Relaxed structures from a DFT study of interstitial Pt in SiO2 (P3221)

They can include metastable forms and reference structures, such as a clean host or a free molecule. Learned potentials proposed many of the starting structures, and made any amorphous part.

A periodic cell (48 O, 1 Pt and 24 Si atoms, charge +2), relaxed in r2SCAN:
73
Lattice="-4.9196 -8.521 0 -9.8392 0 0 0 0 -10.8317" pbc="T T T"
O -12.016 -5.828 -10.484
O -4.691 -1.655 -10.307
O -9.605 -1.759 -10.139
O -7.189 -6.28 -10.027
O -2.219 -2.582 -9.854
O -4.576 -6.521 -9.787
O -9.726 -6.788 -9.66
O -7.113 -2.407 -9.66
Si -11.284 -6.359 -9.18
Si -3.649 -2.225 -9.243
Si -5.961 -6.486 -8.995
Si -8.569 -2.219 -8.995
O -11.862 -7.687 -8.503
O -9.047 -3.615 -8.312
O -4.181 -3.424 -8.342
O -3.34 -0.877 -8.267
O -6.047 -7.916 -8.201
O -11.127 -5.196 -8.067
Pt -8.957 -7.481 -7.895
O -6.003 -5.303 -7.905
O -8.535 -1.119 -7.818
Si -9.906 -4.487 -7.298
Si -2.059 -0.332 -7.325
Si -12.59 -8.417 -7.239
Si -5.112 -4.139 -7.22
O -8.938 -5.764 -6.785
O -6.106 -3.047 -6.578
O -1.38 -1.548 -6.622
O -13.531 -7.347 -6.495
O -7.928 -7.976 -6.207
O -6.547 -0.465 -6.217
O -4.139 -4.779 -6.1
O -10.323 -3.831 -5.914
Si -6.092 -1.844 -5.49
Si -8.392 -6.555 -5.402
Si -3.674 -6.157 -5.395
Si -10.826 -2.419 -5.311
O -4.585 -1.632 -4.944
O -12.024 -5.99 -4.804
O -7.12 -5.874 -4.761
O -9.607 -1.698 -4.579
O -9.583 -6.865 -4.424
O -2.238 -2.622 -4.35
O -7.056 -2.246 -4.265
O -4.673 -6.571 -4.195
Si -10.999 -6.522 -3.684
Si -3.683 -2.238 -3.743
Si -6.125 -6.388 -3.547
Si -8.476 -2.174 -3.516
O -4.387 -3.557 -3.146
O -11.531 -7.872 -2.99
O -6.709 -7.795 -3.023
O -8.84 -3.637 -2.925
O -10.759 -5.394 -2.567
O -3.534 -1.16 -2.551
O -6.168 -5.308 -2.358
O -8.491 -1.081 -2.337
Si -5.242 -4.068 -1.881
Si -2.641 -0.018 -1.863
Si -12.515 -8.377 -1.807
Si -9.862 -4.273 -1.845
O -13.488 -7.166 -1.348
O -10.815 -3.114 -1.267
O -6.171 -2.905 -1.257
O -8.55 -7.472 -1.139
O -4.225 -4.611 -0.739
O -1.666 -0.629 -0.729
O -9.049 -4.939 -0.595
O -6.72 -0.395 -0.547
Si -3.689 -6.029 -0.208
Si -10.978 -2.02 -0.103
Si -8.568 -6.346 -0.005
Si -6.201 -1.84 -0.04

A periodic cell (108 O, 1 Pt and 54 Si atoms, charge +2), relaxed in r2SCAN:
163
Lattice="7.3794 -4.2605 -10.8317 0 8.521 -10.8317 7.3794 4.2605 10.8317" pbc="T T T"
O 8.753 5.452 -17.384
Si 6.374 2.016 -16.176
Si 3.924 6.229 -16.222
O 7.712 2.624 -15.597
O 7.72 6.065 -15.045
Si 8.716 2.039 -14.418
Si 6.266 6.3 -14.395
Si 11.149 6.279 -14.436
O 8.082 0.661 -13.873
O 5.763 4.891 -13.783
O 10.575 4.909 -13.803
O 6.274 7.433 -13.253
O 8.742 3.123 -13.242
O 11.246 7.366 -13.243
Si 7.194 0.019 -12.665
Si 4.782 4.285 -12.646
Si 9.617 4.336 -12.641
O 8.608 5.476 -12.096
O 6.261 1.158 -12.011
O 3.851 5.459 -12.048
O 8.148 -0.602 -11.52
O 3.287 7.974 -11.488
O 8.057 8.025 -11.47
O 5.64 3.637 -11.444
O 10.525 3.752 -11.429
O 13.063 7.887 -11.38
Si 8.664 -1.983 -10.857
Si 11.049 2.333 -10.864
Si 3.82 6.583 -10.887
Si 8.56 6.6 -10.938
Si 6.173 2.248 -10.816
Si 13.59 6.493 -10.799
O 10.089 6.81 -10.425
O 7.633 2.498 -10.178
O 5.272 6.791 -10.231
O 7.646 -2.507 -9.707
O 5.182 1.709 -9.655
O 10.104 1.8 -9.673
O 2.806 6.107 -9.725
O 7.704 6.082 -9.674
O 12.442 5.986 -9.638
Si 10.868 6.328 -9.139
Si 6.22 -2.247 -9.003
Si 3.754 1.987 -8.958
Si 8.636 1.983 -9.024
Si 6.228 6.276 -9.036
Si 1.428 6.265 -8.948
O 10.375 4.967 -8.457
O 8.143 0.585 -8.402
O 5.71 4.88 -8.423
O 8.117 9.122 -8.416
O 3.258 9.195 -8.359
O 13.075 9.138 -8.336
O 1.27 4.846 -8.149
O 11.007 7.514 -8.051
O 6.321 -1.172 -7.813
O 3.864 3.129 -7.826
O 8.695 3.07 -7.825
Pt 13.162 5.335 -7.833
O 1.404 7.429 -7.841
O 6.262 7.363 -7.842
Si 12.188 8.313 -7.305
Si 7.223 0.014 -7.2
Si 9.594 4.245 -7.211
Si 4.798 4.293 -7.223
Si 7.202 8.519 -7.227
Si 2.334 8.587 -7.189
O 13.182 7.065 -6.723
O 6.282 1.172 -6.583
O 3.872 5.459 -6.592
O 6.278 9.67 -6.584
O 11.141 1.126 -6.539
O 8.67 5.352 -6.514
O 10.697 3.667 -6.161
O 5.736 3.697 -6.053
O 14.137 4.825 -6.136
O 8.166 7.901 -6.078
O 8.165 -0.56 -6.021
O 3.255 7.954 -6.025
O 11.689 9.024 -5.986
Si 8.703 -1.939 -5.39
Si 6.261 2.308 -5.429
Si 11.154 2.287 -5.421
Si 8.654 6.523 -5.399
Si 3.792 6.562 -5.414
Si 1.512 1.839 -5.282
O 10.17 -1.698 -4.769
O 12.654 2.445 -4.829
O 7.741 2.547 -4.834
O 10.147 6.717 -4.813
O 5.249 -1.702 -4.708
O 2.812 2.559 -4.675
O 5.229 6.802 -4.736
O 2.757 6.032 -4.277
O 12.601 6.031 -4.303
O 10.138 10.287 -4.307
O 5.299 1.828 -4.218
O 10.181 1.878 -4.207
O 7.69 6.071 -4.193
O 5.22 10.268 -4.244
Si 13.617 1.973 -3.609
Si 8.69 2.063 -3.622
Si 6.222 6.29 -3.571
Si 11.131 6.268 -3.623
Si 8.701 10.531 -3.62
Si 3.855 2.041 -3.544
O 3.296 0.636 -2.986
O 8.154 0.676 -2.998
O 10.677 4.874 -2.967
O 13.114 0.607 -2.914
O 5.692 4.908 -2.939
O 8.18 9.162 -2.932
O 13.646 3.137 -2.491
O 8.72 3.181 -2.456
O 11.233 7.416 -2.504
O 8.806 11.655 -2.461
O 3.867 3.127 -2.355
O 6.292 7.397 -2.396
Si 2.344 0.038 -1.827
Si 12.158 -0.002 -1.764
Si 7.17 0.116 -1.846
Si 4.749 4.334 -1.763
Si 9.703 4.279 -1.813
Si 7.244 8.535 -1.783
O 6.215 1.289 -1.287
O 1.376 1.16 -1.192
O 3.769 5.501 -1.215
O 8.809 5.478 -1.212
O 11.228 1.144 -1.134
O 6.271 9.658 -1.124
O 10.596 3.643 -0.627
O 8.165 7.947 -0.587
O 5.661 3.777 -0.543
Si 6.181 2.325 -0.045
Si 11.121 2.265 0.024
Si 8.71 6.54 -0.013
O 2.73 2.524 0.638
O 7.667 2.476 0.553
O 5.15 6.827 0.593
O 12.561 2.51 0.703
O 10.117 6.764 0.722
O 7.584 10.818 0.855
O 5.207 1.761 1.11
O 7.65 5.984 1.09
O 10.111 1.743 1.172
Si 8.622 1.979 1.749
Si 6.195 6.285 1.669
Si 3.765 2.035 1.775
O 10.569 4.91 2.566
O 5.714 5.075 2.578
O 6.432 7.651 2.651
O 8.645 3.14 2.878
O 3.882 3.189 2.896
Si 9.839 3.934 3.616
Si 4.757 4.302 3.644
Si 7.717 8.2 3.583
O 10.909 2.865 4.173
O 8.417 7.023 4.307
O 5.695 3.653 4.785
O 9.229 4.684 4.901
Si 6.213 2.258 5.419
O 7.665 2.477 6.073
O 7.718 5.984 6.631

A periodic cell (108 O and 54 Si atoms), relaxed in r2SCAN:
162
Lattice="7.3794 -4.2605 -10.8317 0 8.521 -10.8317 7.3794 4.2605 10.8317" pbc="T T T"
O 8.754 5.395 -17.414
O 5.763 3.614 -16.912
Si 6.259 2.233 -16.248
O 7.724 2.452 -15.614
O 7.714 6.008 -15.067
Si 8.713 1.977 -14.428
Si 6.248 6.25 -14.442
Si 11.157 6.256 -14.445
O 8.187 0.6 -13.777
O 5.716 4.872 -13.795
O 10.627 4.877 -13.8
O 8.755 3.114 -13.28
O 6.294 7.383 -13.291
O 11.216 7.38 -13.285
Si 7.228 0.001 -12.622
Si 4.769 4.265 -12.635
Si 9.69 4.26 -12.637
O 6.296 1.159 -11.999
O 3.832 5.418 -12.009
O 8.755 5.404 -11.994
O 10.625 3.642 -11.472
O 5.69 3.65 -11.457
O 3.231 7.911 -11.46
O 8.152 7.9 -11.467
O 13.068 7.907 -11.46
O 8.14 -0.62 -11.44
Si 8.674 -2.007 -10.817
Si 6.221 2.266 -10.824
Si 3.762 6.524 -10.832
Si 8.682 6.519 -10.827
O 7.676 2.502 -10.173
O 5.222 6.754 -10.187
O 10.14 6.763 -10.179
O 7.674 -2.527 -9.658
O 5.214 1.752 -9.668
O 10.139 1.757 -9.666
O 2.763 6.009 -9.672
O 7.681 6.01 -9.664
O 12.6 5.987 -9.688
Si 6.213 -2.273 -9.024
Si 3.752 1.999 -9.037
Si 8.681 1.983 -9.018
Si 1.304 6.245 -9.028
Si 6.221 6.246 -9.023
Si 11.147 6.224 -9.034
O 8.157 0.592 -8.391
O 10.609 4.836 -8.414
O 5.696 4.861 -8.385
O 3.252 9.116 -8.376
O 8.162 9.11 -8.395
O 13.041 9.132 -8.394
O 6.287 -1.164 -7.851
O 3.823 3.103 -7.858
O 1.373 7.358 -7.857
O 6.287 7.359 -7.852
O 8.747 3.084 -7.836
O 11.238 7.311 -7.841
Si 7.224 -0.015 -7.218
Si 4.761 4.248 -7.217
Si 9.69 4.239 -7.225
Si 2.309 8.504 -7.214
Si 7.23 8.504 -7.22
Si 12.158 8.476 -7.211
O 6.293 1.136 -6.581
O 11.227 1.145 -6.59
O 3.827 5.396 -6.579
O 8.767 5.398 -6.59
O 13.681 5.359 -6.566
O 6.307 9.661 -6.582
O 11.206 9.577 -6.521
O 3.305 -0.668 -6.135
O 0.81 3.61 -6.073
O 5.695 3.632 -6.05
O 10.639 3.642 -6.06
O 8.168 7.892 -6.054
O 8.159 -0.629 -6.05
O 3.234 7.89 -6.038
Si 3.792 -2.025 -5.423
Si 8.7 -2.008 -5.414
Si 1.329 2.24 -5.402
Si 6.233 2.252 -5.413
Si 11.163 2.258 -5.42
Si 3.778 6.509 -5.408
Si 8.699 6.509 -5.419
O 5.261 -1.792 -4.798
O 10.166 -1.766 -4.789
O 2.79 2.496 -4.77
O 7.697 2.491 -4.782
O 12.624 2.494 -4.779
O 5.249 6.747 -4.794
O 10.162 6.745 -4.781
O 10.161 1.758 -4.254
O 7.703 6.002 -4.251
O 5.242 1.744 -4.24
O 2.801 6.003 -4.223
O 12.628 6.028 -4.243
O 5.241 10.274 -4.246
O 10.168 10.329 -4.23
Si 3.783 1.988 -3.599
Si 8.699 1.994 -3.614
Si 13.616 2.001 -3.601
Si 6.24 6.249 -3.618
Si 11.163 6.254 -3.61
Si 8.697 10.529 -3.606
O 3.239 0.607 -2.968
O 8.179 0.614 -2.965
O 13.092 0.618 -2.96
O 5.707 4.875 -2.966
O 10.648 4.869 -2.966
O 8.186 9.135 -2.979
O 8.76 3.121 -2.457
O 6.304 7.381 -2.466
O 11.217 7.38 -2.45
O 3.846 3.103 -2.432
O 13.666 3.124 -2.439
O 8.738 11.64 -2.433
Si 2.3 0.004 -1.799
Si 7.23 0.002 -1.809
Si 12.146 0.004 -1.804
Si 4.771 4.26 -1.801
Si 9.693 4.264 -1.81
Si 7.233 8.528 -1.822
O 6.29 1.149 -1.177
O 1.363 1.153 -1.167
O 11.209 1.152 -1.169
O 3.826 5.4 -1.164
O 8.763 5.425 -1.188
O 6.3 9.683 -1.196
O 10.607 3.648 -0.627
O 5.708 3.651 -0.632
O 8.15 7.916 -0.64
Si 6.224 2.258 -0.004
Si 11.141 2.264 0.001
Si 3.762 6.518 0.001
Si 8.685 6.532 -0.013
Si 6.222 10.778 -0.01
O 7.686 2.485 0.636
O 12.603 2.505 0.639
O 5.224 6.748 0.641
O 10.144 6.784 0.627
O 7.677 11.013 0.644
O 2.754 2.483 0.657
O 5.222 1.751 1.158
O 10.149 1.752 1.172
O 7.691 6.009 1.15
Si 3.766 1.981 1.811
Si 8.682 1.977 1.801
Si 6.23 6.235 1.795
O 5.71 4.848 2.434
O 10.576 4.878 2.41
O 8.16 9.119 2.44
O 3.833 3.1 2.977
O 8.739 3.09 2.973
O 6.302 7.342 2.97
Si 4.774 4.247 3.608
Si 9.69 4.231 3.597
Si 7.239 8.487 3.608
O 8.771 5.347 4.301
O 5.707 3.638 4.778
Si 6.238 2.257 5.416
O 7.7 2.5 6.052
O 7.705 6.031 6.607

A periodic cell (48 O, 1 Pt and 24 Si atoms, charge +2), relaxed in r2SCAN:
73
Lattice="-4.9196 -8.521 0 -9.8392 0 0 0 0 -10.8317" pbc="T T T"
Si -6.141 -1.92 -10.811
Si -1.248 -1.937 -10.825
O -7.225 -5.898 -10.192
O -12.26 -5.852 -10.054
O -9.646 -1.741 -10.131
O -4.715 -1.694 -10.071
O -9.746 -6.689 -9.938
O -4.828 -6.859 -9.737
O -7.165 -2.519 -9.71
O -2.244 -2.538 -9.693
Si -11.229 -6.605 -9.146
Si -6.225 -6.472 -9.065
Si -3.692 -2.36 -9.017
Si -8.607 -2.306 -9.037
O -11.721 -7.994 -8.544
O -7.067 -7.829 -8.447
O -4.223 -3.769 -8.449
O -9.117 -3.732 -8.43
Pt -8.932 -6.931 -8.121
O -10.639 -5.76 -7.793
O -6.052 -5.51 -7.798
O -8.53 -1.271 -7.793
O -3.539 -1.368 -7.708
Si -9.875 -4.36 -7.169
Si -5.075 -4.349 -7.199
Si -7.572 -0.107 -7.231
Si -2.589 -0.246 -7.1
O -13.364 -7.465 -6.544
O -10.902 -3.337 -6.498
O -5.979 -3.205 -6.528
O -8.336 -7.534 -6.309
O -1.419 -0.753 -6.188
O -6.475 -0.664 -6.186
O -4.063 -4.959 -6.104
O -8.889 -4.953 -6.038
Si -13.349 -6.305 -5.41
Si -10.851 -2.127 -5.403
Si -5.973 -2.012 -5.434
Si -8.385 -6.238 -5.207
O -11.838 -6.074 -4.88
O -9.379 -1.811 -4.862
O -4.484 -1.759 -4.853
O -6.885 -6.047 -4.74
O -2.051 -2.466 -4.228
O -6.939 -2.412 -4.2
O -9.418 -6.674 -4.079
O -4.432 -6.722 -4.149
Si -10.952 -6.459 -3.579
Si -8.424 -2.204 -3.611
Si -3.534 -2.222 -3.619
Si -5.9 -6.504 -3.528
O -9.03 -3.575 -3.01
O -6.429 -7.889 -2.896
O -11.476 -7.816 -2.901
O -4.079 -3.577 -2.933
O -10.992 -5.264 -2.491
O -8.444 -1.067 -2.463
O -3.493 -1.051 -2.508
O -5.98 -5.329 -2.428
Si -10.061 -4.096 -1.887
Si -12.464 -8.434 -1.783
Si -7.495 -8.449 -1.819
Si -5.094 -4.133 -1.804
O -8.442 -7.223 -1.318
O -10.986 -2.938 -1.259
O -13.417 -7.27 -1.177
O -6.019 -2.95 -1.22
O -9.145 -4.701 -0.684
O -6.664 -0.498 -0.55
O -4.298 -4.777 -0.546
O -1.81 -0.512 -0.515
Si -8.584 -6.099 -0.202
Si -3.814 -6.201 -0.003

A periodic cell (48 O, 1 Pt and 24 Si atoms), relaxed in r2SCAN:
73
Lattice="-4.9196 -8.521 0 -9.8392 0 0 0 0 -10.8317" pbc="T T T"
Si -3.846 -6.317 -10.8
Si -1.173 -1.905 -10.822
O -7.168 -6.06 -10.157
O -4.687 -1.788 -10.2
O -9.625 -1.666 -10.042
O -12.262 -6.097 -9.905
O -2.224 -2.59 -9.791
O -9.612 -6.669 -9.666
O -7.158 -2.521 -9.739
O -4.759 -6.867 -9.592
Si -3.662 -2.355 -9.087
Si -6.206 -6.579 -8.982
Si -8.566 -2.286 -8.996
Si -11.029 -6.565 -8.915
O -4.192 -3.751 -8.469
O -6.697 -7.98 -8.363
O -9.103 -3.69 -8.4
O -11.447 -7.994 -8.323
O -3.561 -1.292 -7.866
O -10.959 -5.445 -7.764
O -6.125 -5.439 -7.829
O -8.384 -1.254 -7.766
Si -5.117 -4.312 -7.264
Si -9.989 -4.29 -7.187
Si -7.486 -0.068 -7.161
Si -2.691 -0.105 -7.212
O -8.572 -7.469 -6.623
O -13.384 -7.448 -6.576
O -5.962 -3.097 -6.62
O -10.896 -3.135 -6.529
O -9.025 -4.928 -6.058
O -4.177 -4.938 -6.105
O -1.754 -0.666 -6.02
O -6.509 -0.603 -5.99
Si -8.534 -6.344 -5.463
Si -13.461 -6.296 -5.447
Si -10.967 -2.006 -5.373
Si -5.984 -2.019 -5.417
O -7.051 -6.166 -4.869
O -11.975 -6.023 -4.871
O -4.524 -1.862 -4.757
O -9.485 -1.701 -4.811
O -9.525 -6.853 -4.286
O -7.005 -2.502 -4.276
O -4.583 -6.77 -4.235
O -2.073 -2.525 -4.165
Si -10.982 -6.52 -3.708
Si -8.46 -2.206 -3.659
Si -6.068 -6.532 -3.641
Si -3.545 -2.294 -3.54
O -11.604 -7.798 -2.963
O -8.949 -3.599 -3.044
O -6.574 -7.87 -2.902
O -4.044 -3.657 -2.825
O -10.797 -5.223 -2.703
O -6.073 -5.306 -2.594
O -8.417 -1.112 -2.486
O -3.527 -1.116 -2.434
Si -7.567 -8.459 -1.769
Si -12.512 -8.447 -1.775
Si -5.173 -4.229 -1.806
Si -9.879 -4.101 -1.831
O -6.082 -3.01 -1.268
O -10.725 -2.828 -1.292
O -8.55 -7.31 -1.2
O -13.651 -7.514 -1.084
Pt -11.523 -5.648 -0.886
O -8.87 -4.735 -0.709
O -6.639 -0.539 -0.615
O -4.528 -4.945 -0.505
O -1.779 -0.512 -0.531
Si -8.61 -6.191 -0.029
Si -6.145 -1.963 -0.037

A periodic cell (48 O, 1 Pt and 24 Si atoms), relaxed in r2SCAN:
73
Lattice="-4.9196 -8.521 0 -9.8392 0 0 0 0 -10.8317" pbc="T T T"
Pt -5.342 -7.998 -10.776
Si -8.512 -6.277 -10.771
Si -6.075 -2.003 -10.819
O -9.474 -2.214 -10.332
O -11.948 -5.853 -10.165
O -4.588 -1.772 -10.241
O -7.185 -5.802 -9.99
O -9.567 -6.792 -9.663
O -4.462 -6.568 -9.59
O -6.998 -2.517 -9.597
O -2.148 -2.408 -9.632
Si -11.005 -6.476 -9.009
Si -6.082 -6.514 -9.017
Si -8.502 -2.374 -9.043
Si -3.63 -2.211 -9.015
O -11.61 -7.851 -8.424
O -8.952 -3.696 -8.251
O -4.114 -3.589 -8.35
O -6.584 -7.834 -8.222
O -8.581 -1.11 -8.034
O -3.614 -1.065 -7.882
O -10.894 -5.398 -7.809
O -5.901 -5.429 -7.817
Si -7.629 -0.02 -7.307
Si -7.603 -8.475 -7.173
Si -5.004 -4.274 -7.183
Si -9.983 -4.25 -7.14
O -13.485 -7.437 -6.595
O -8.546 -7.306 -6.593
O -10.926 -3.064 -6.584
O -5.994 -3.198 -6.504
O -6.692 -0.701 -6.18
O -4.004 -4.881 -6.055
O -1.827 -0.614 -5.974
O -9.12 -4.835 -5.906
Si -13.409 -6.309 -5.439
Si -8.492 -6.228 -5.397
Si -6.133 -2.009 -5.425
Si -1.218 -1.982 -5.389
O -11.898 -6.235 -4.873
O -6.993 -5.993 -4.849
O -4.676 -1.699 -4.794
O -9.613 -1.693 -4.734
O -9.383 -6.822 -4.193
O -4.558 -6.721 -4.223
O -7.148 -2.455 -4.244
O -2.217 -2.547 -4.248
Si -10.898 -6.665 -3.679
Si -6.044 -6.501 -3.641
Si -8.594 -2.184 -3.576
Si -3.681 -2.243 -3.642
O -11.315 -8.092 -3.051
O -6.621 -7.894 -3.053
O -4.247 -3.61 -3.014
O -9.149 -3.538 -2.902
O -10.914 -5.503 -2.568
O -3.579 -1.127 -2.471
O -6.046 -5.409 -2.449
O -8.48 -1.023 -2.446
Si -12.329 -8.485 -1.851
Si -2.569 -0.032 -1.871
Si -10.043 -4.371 -1.848
Si -5.134 -4.236 -1.823
O -12.967 -7.084 -1.37
O -6.078 -3.101 -1.173
O -11.132 -3.419 -1.125
O -8.308 -7.493 -0.995
O -1.505 -0.887 -0.92
O -9.061 -4.998 -0.741
O -4.157 -4.79 -0.662
O -6.633 -0.616 -0.595
Si -13.349 -6.147 -0.087
Si -10.99 -2.251 -0.038

A periodic cell (48 O, 1 Pt and 24 Si atoms), relaxed in r2SCAN:
73
Lattice="-4.9196 -8.521 0 -9.8392 0 0 0 0 -10.8317" pbc="T T T"
Si -6.121 -2.013 -10.822
Si -1.118 -1.848 -10.801
Si -3.777 -6.234 -10.745
O -12.118 -5.983 -10.198
O -7.23 -5.975 -10.167
O -4.649 -1.775 -10.211
O -9.462 -1.662 -10.231
O -9.67 -6.853 -9.739
O -7.071 -2.603 -9.652
O -2.137 -2.295 -9.627
O -4.753 -6.654 -9.535
Si -11.113 -6.571 -9.075
Si -8.552 -2.325 -9.076
Si -6.236 -6.394 -8.958
Si -3.632 -2.202 -9.024
O -9.222 -3.715 -8.625
O -11.728 -7.944 -8.501
O -4.064 -3.628 -8.398
O -6.786 -7.731 -8.25
O -10.96 -5.512 -7.861
O -6.122 -5.209 -7.867
O -3.667 -1.082 -7.856
O -8.509 -1.312 -7.82
Si -9.995 -4.326 -7.346
Si -7.607 -0.092 -7.269
Si -5.004 -4.236 -7.22
Si -7.657 -8.502 -7.132
O -10.884 -3.189 -6.633
O -13.482 -7.544 -6.536
O -5.747 -3.055 -6.45
O -8.605 -7.477 -6.317
O -8.869 -4.864 -6.328
O -6.526 -0.657 -6.231
O -4.078 -5.004 -6.149
O -1.728 -0.699 -6.095
Si -10.989 -2.068 -5.48
Si -13.435 -6.361 -5.437
Si -8.463 -6.131 -5.422
Si -6.051 -1.916 -5.354
O -11.944 -6.152 -4.871
O -6.935 -6.005 -4.915
O -9.568 -1.767 -4.792
O -4.548 -1.658 -4.607
O -2.152 -2.655 -4.349
O -7.138 -2.576 -4.343
O -4.553 -6.744 -4.187
O -9.413 -6.142 -4.125
Si -6.056 -6.504 -3.654
Si -10.953 -6.335 -3.609
Si -8.535 -2.195 -3.625
Si -3.487 -2.366 -3.527
Pt -5.561 -0.218 -3.501
O -6.649 -7.881 -3.049
O -4.175 -3.704 -2.987
O -9.01 -3.5 -2.834
O -11.118 -5.052 -2.613
O -8.474 -0.972 -2.565
O -11.611 -7.438 -2.493
O -6.091 -5.393 -2.477
O -3.23 -1.354 -2.302
Si -7.45 -8.504 -1.793
Si -5.157 -4.259 -1.82
Si -10.076 -4.138 -1.811
Si -12.591 -8.451 -1.649
O -8.486 -7.425 -1.189
O -6.057 -3.058 -1.226
O -10.951 -2.982 -1.111
O -13.652 -7.448 -0.976
O -9.244 -4.956 -0.694
O -4.277 -4.873 -0.618
O -1.548 -0.422 -0.589
O -6.761 -0.627 -0.514
Si -8.652 -6.296 -0.036

A periodic cell (48 O, 1 Pt and 24 Si atoms, charge -2), relaxed in r2SCAN:
73
Lattice="-4.9196 -8.521 0 -9.8392 0 0 0 0 -10.8317" pbc="T T T"
Si -8.6 -6.171 -10.795
Si -6.122 -1.936 -10.789
O -7.09 -6.028 -10.244
O -12.006 -6.054 -10.118
O -4.683 -1.666 -10.093
O -9.612 -1.62 -10.063
O -2.126 -2.384 -9.844
O -4.623 -6.802 -9.684
O -7.151 -2.477 -9.652
O -9.521 -6.689 -9.572
Si -6.073 -6.496 -9.072
Si -3.529 -2.23 -9.107
Si -11.008 -6.519 -8.962
Si -8.585 -2.196 -8.983
O -3.961 -3.69 -8.528
O -6.636 -7.819 -8.354
O -11.445 -7.906 -8.261
O -9.12 -3.579 -8.336
O -5.97 -5.32 -7.966
O -11.013 -5.359 -7.844
O -3.441 -1.196 -7.849
O -8.459 -1.098 -7.806
Si -4.973 -4.197 -7.373
Si -10.077 -4.218 -7.204
Si -2.587 -0.002 -7.192
Si -7.507 0.001 -7.126
O -5.815 -2.929 -6.882
O -11.05 -3.112 -6.552
O -8.498 -7.442 -6.511
O -13.353 -7.332 -6.541
O -9.149 -4.919 -6.095
O -4.16 -4.824 -6.121
O -1.59 -0.573 -6.053
O -6.643 -0.659 -5.941
Si -6.149 -2.148 -5.493
Si -8.603 -6.257 -5.403
Si -3.633 -6.18 -5.413
Si -10.943 -1.975 -5.389
O -9.425 -1.905 -4.912
O -7.132 -5.968 -4.82
O -12.039 -5.877 -4.75
O -7.257 -3.04 -4.771
O -4.719 -1.915 -4.758
O -4.692 -6.662 -4.291
O -9.61 -6.725 -4.238
O -2.171 -2.36 -4.222
Si -11.065 -6.445 -3.568
Si -6.135 -6.387 -3.627
Si -8.368 -2.395 -3.632
Si -3.656 -2.208 -3.595
O -11.643 -7.759 -2.955
O -8.926 -3.846 -2.999
O -6.785 -7.688 -2.937
O -7.12 -1.562 -2.928
O -4.033 -3.575 -2.833
O -5.992 -5.261 -2.49
O -3.657 -1.003 -2.514
O -10.94 -5.333 -2.41
Pt -9.743 -1.012 -2.313
Si -7.636 -0.214 -1.962
Si -7.707 -8.376 -1.8
Si -9.968 -4.203 -1.814
Si -5.021 -4.22 -1.729
O -13.291 -7.354 -1.184
O -8.668 -7.239 -1.177
O -11.015 -3.137 -1.18
O -5.95 -3.146 -1.005
O -4.127 -4.913 -0.59
O -6.669 -0.598 -0.628
O -1.946 -0.456 -0.559
O -9.111 -4.763 -0.541
Si -1.07 -1.822 -0.189
Si -13.42 -6.324 -0.018
